Relaxed structures: HfTi4N5

In HfTi4N5, one N atom in 15 (next to 1 Hf and 5 Ti) was replaced by C or S. All runs used one cell of 30 atoms, in which the atoms and the lattice relaxed.

HfTi4N5 (C2/m), relaxed in LAK (VASP):
{"group": "C2/m", "cell": {"a": 10.181, "b": 3.075, "c": 7.517, "beta": 119.35}, "sites": [["Hf", "2c", 0, 0, 0.5], ["N", "2a", 0, 0, 0], ["N", "4i", 0.1032, 0.5, 0.3992], ["N", "4i", 0.2004, 0, 0.8027], ["Ti", "4i", 0.1024, 0.5, 0.9089], ["Ti", "4i", 0.1915, 0, 0.2873]]}

C substituting for N (next to 1 Hf and 5 Ti) in HfTi4N5 (C2/m), 1 in 15, relaxed in PBEsol (VASP):
30
Lattice="5.01 -4.5442 0.0074 5.01 4.5442 0.0074 -3.6342 0 6.4624" pbc="T T T"
Ti 3.662 -3.029 0.603
Ti 3.622 0.026 0.614
Ti 3.622 3.003 0.614
N 2.28 -1.525 1.266
N 7.29 0.011 1.274
C 2.272 1.515 1.259
Ti 5.912 -1.54 1.863
Ti 0.902 0.025 1.856
Ti 5.885 1.515 1.873
N 4.602 -3.029 2.582
N 4.612 0 2.584
N 4.612 3.029 2.584
Hf 3.19 -1.511 3.234
Hf 3.186 1.515 3.247
Hf 3.19 4.54 3.234
N 1.777 -3.029 3.889
N 1.775 -0.004 3.911
N 1.775 3.034 3.911
Ti 0.49 -1.527 4.606
Ti 5.5 0.012 4.614
Ti 0.49 1.515 4.609
N 4.109 -1.509 5.203
N -0.901 -0.006 5.196
N 4.104 1.515 5.223
Ti 2.75 -3.029 5.855
Ti 2.747 -0.001 5.876
Ti 2.747 3.03 5.876
N 1.376 -1.511 6.466
N 1.382 1.515 6.465
N 1.376 4.54 6.466

S substituting for N (next to 1 Hf and 5 Ti) in HfTi4N5 (C2/m), 1 in 15, relaxed in PBEsol (VASP):
30
Lattice="5.0778 -4.5885 -0.003 5.0778 4.5885 -0.003 -3.6968 0 6.526" pbc="T T T"
N 5.093 1.53 -0.003
Ti 3.84 -0.112 0.533
Ti 3.84 3.171 0.533
Ti 3.714 -3.059 0.603
S 2.315 1.53 1.232
N 2.309 -1.531 1.271
N 7.387 0.002 1.268
Ti 5.963 1.53 1.906
Ti 5.876 -1.416 1.957
Ti 0.798 -0.113 1.96
N 4.649 -3.059 2.601
N 4.625 0.028 2.614
N 4.625 3.031 2.614
Hf 3.225 -1.522 3.248
Hf 8.303 -0.008 3.245
Hf 3.293 1.53 3.439
N 1.778 -3.059 3.865
N 1.798 -0.001 3.944
N 1.798 3.06 3.944
Ti 0.504 -1.506 4.614
Ti 5.582 -0.024 4.611
Ti 0.488 1.53 4.626
N 4.163 -1.518 5.234
N -0.915 -0.012 5.237
N 4.179 1.53 5.318
Ti 2.597 -3.059 5.746
Ti 2.737 -0.02 5.948
Ti 2.737 3.079 5.948
N 1.407 -4.546 6.503
N 1.407 -1.572 6.503

S substituting for N (next to 1 Hf and 5 Ti) in HfTi4N5 (C2/m), 1 in 15, relaxed in LAK (VASP):
30
Lattice="5.1602 -4.669 -0.0041 5.1602 4.669 -0.0041 -3.7582 0 6.6335" pbc="T T T"
Ti 3.903 -0.109 0.527
Ti 3.903 3.222 0.527
Ti 3.783 -3.113 0.601
N 2.35 -1.562 1.301
N 7.51 0.006 1.297
S 2.349 1.556 1.271
Ti 6.042 1.556 1.929
Ti 5.96 -1.427 1.978
Ti 0.8 -0.129 1.982
N 4.702 -3.113 2.647
N 4.681 0.029 2.67
N 4.681 3.083 2.67
Hf 3.28 -1.547 3.296
Hf 3.28 4.66 3.296
Hf 3.36 1.556 3.509
N 1.826 -3.113 3.923
N 1.846 -0.001 3.999
N 1.846 3.114 3.999
Ti 0.523 -1.528 4.703
Ti 5.684 -0.029 4.699
Ti 0.513 1.556 4.704
N 4.227 -1.546 5.298
N -0.933 -0.011 5.302
N 4.245 1.556 5.391
Ti 2.636 -3.113 5.846
Ti 2.763 -0.028 6.054
Ti 2.763 3.141 6.054
N 1.429 -4.62 6.615
N 1.429 -1.605 6.615
N 1.417 1.556 6.627
